Relaxed structures: Sn

The amount of Lu in Sn was varied, by putting it in place of one Sn atom in cells of 32, 16 and 8 atoms. In each cell the atoms and the lattice relaxed.

Lu substituting for Sn in Sn (Fd-3m), 3.12% Lu, relaxed in r2SCAN (our DFT code):
{"group": "I-43m", "cell": {"a": 13.188}, "sites": [["Lu", "2a", 0, 0, 0], ["Sn", "6b", 0, 0, 0.5], ["Sn", "8c", 0.1292, 0.1292, 0.1292], ["Sn", "24g", 0.0027, 0.2519, 0.2519], ["Sn", "24g", 0.1234, 0.1234, 0.6264]]}

Lu substituting for Sn in Sn (Fd-3m), 3.12% Lu, relaxed in PBEsol (our DFT code):
{"group": "I-43m", "cell": {"a": 13.128}, "sites": [["Lu", "2a", 0, 0, 0], ["Sn", "6b", 0, 0, 0.5], ["Sn", "8c", 0.129, 0.129, 0.129], ["Sn", "24g", 0.0027, 0.252, 0.252], ["Sn", "24g", 0.1234, 0.1234, 0.6266]]}

Lu substituting for Sn in Sn (Fd-3m), 3.12% Lu, relaxed in HISS (our DFT code):
{"group": "I-43m", "cell": {"a": 13.083}, "sites": [["Lu", "2a", 0, 0, 0], ["Sn", "6b", 0, 0, 0.5], ["Sn", "8c", 0.1305, 0.1305, 0.1305], ["Sn", "24g", 0.0024, 0.2522, 0.2522], ["Sn", "24g", 0.1233, 0.1233, 0.6263]]}

Lu substituting for Sn in Sn (Fd-3m), 3.12% Lu, relaxed in HSE06 (our DFT code):
{"group": "I-43m", "cell": {"a": 13.172}, "sites": [["Lu", "2a", 0, 0, 0], ["Sn", "6b", 0, 0, 0.5], ["Sn", "8c", 0.13, 0.13, 0.13], ["Sn", "24g", 0.0025, 0.2521, 0.2521], ["Sn", "24g", 0.1233, 0.1233, 0.6263]]}

Lu substituting for Sn in Sn (Fd-3m), 6.25% Lu, relaxed in r2SCAN (our DFT code):
{"group": "F-43m", "cell": {"a": 13.251}, "sites": [["Lu", "4d", 0.25, 0.25, 0.75], ["Sn", "4c", 0.25, 0.25, 0.25], ["Sn", "16e", 0.1226, 0.1226, 0.8774], ["Sn", "16e", 0.1247, 0.1247, 0.3753], ["Sn", "24f", 0, 0, 0.2476]]}

Lu substituting for Sn in Sn (Fd-3m), 6.25% Lu, relaxed in PBEsol (our DFT code):
{"group": "F-43m", "cell": {"a": 13.183}, "sites": [["Lu", "4d", 0.25, 0.25, 0.75], ["Sn", "4c", 0.25, 0.25, 0.25], ["Sn", "16e", 0.1226, 0.1226, 0.8774], ["Sn", "16e", 0.1247, 0.1247, 0.3753], ["Sn", "24f", 0, 0, 0.248]]}

Lu substituting for Sn in Sn (Fd-3m), 6.25% Lu, relaxed in HISS (our DFT code):
{"group": "F-43m", "cell": {"a": 13.163}, "sites": [["Lu", "4d", 0.25, 0.25, 0.75], ["Sn", "4c", 0.25, 0.25, 0.25], ["Sn", "16e", 0.1215, 0.1215, 0.8785], ["Sn", "16e", 0.1247, 0.1247, 0.3753], ["Sn", "24f", 0, 0, 0.2479]]}

Lu substituting for Sn in Sn (Fd-3m), 6.25% Lu, relaxed in HSE06 (our DFT code):
{"group": "F-43m", "cell": {"a": 13.25}, "sites": [["Lu", "4d", 0.25, 0.25, 0.75], ["Sn", "4c", 0.25, 0.25, 0.25], ["Sn", "16e", 0.1219, 0.1219, 0.8781], ["Sn", "16e", 0.1247, 0.1247, 0.3753], ["Sn", "24f", 0, 0, 0.2477]]}

Lu substituting for Sn in Sn (Fd-3m), 12.5% Lu, relaxed in r2SCAN (our DFT code):
{"group": "P-43m", "cell": {"a": 6.678}, "sites": [["Lu", "1b", 0.5, 0.5, 0.5], ["Sn", "3d", 0, 0, 0.5], ["Sn", "4e", 0.2437, 0.2437, 0.2437]]}

Lu substituting for Sn in Sn (Fd-3m), 12.5% Lu, relaxed in PBEsol (our DFT code):
{"group": "P-43m", "cell": {"a": 6.64}, "sites": [["Lu", "1b", 0.5, 0.5, 0.5], ["Sn", "3d", 0, 0, 0.5], ["Sn", "4e", 0.2437, 0.2437, 0.2437]]}

Lu substituting for Sn in Sn (Fd-3m), 12.5% Lu, relaxed in LDA (VASP):
{"group": "P-43m", "cell": {"a": 6.589}, "sites": [["Lu", "1b", 0.5, 0.5, 0.5], ["Sn", "3d", 0, 0, 0.5], ["Sn", "4e", 0.2442, 0.2442, 0.2442]]}

Lu substituting for Sn in Sn (Fd-3m), 12.5% Lu, relaxed in HISS (our DFT code):
{"group": "P-43m", "cell": {"a": 6.653}, "sites": [["Lu", "1b", 0.5, 0.5, 0.5], ["Sn", "3d", 0, 0, 0.5], ["Sn", "4e", 0.2416, 0.2416, 0.2416]]}

Lu substituting for Sn in Sn (Fd-3m), 12.5% Lu, relaxed in HSE06 (our DFT code):
{"group": "P-43m", "cell": {"a": 6.687}, "sites": [["Lu", "1b", 0.5, 0.5, 0.5], ["Sn", "3d", 0, 0, 0.5], ["Sn", "4e", 0.2423, 0.2423, 0.2423]]}
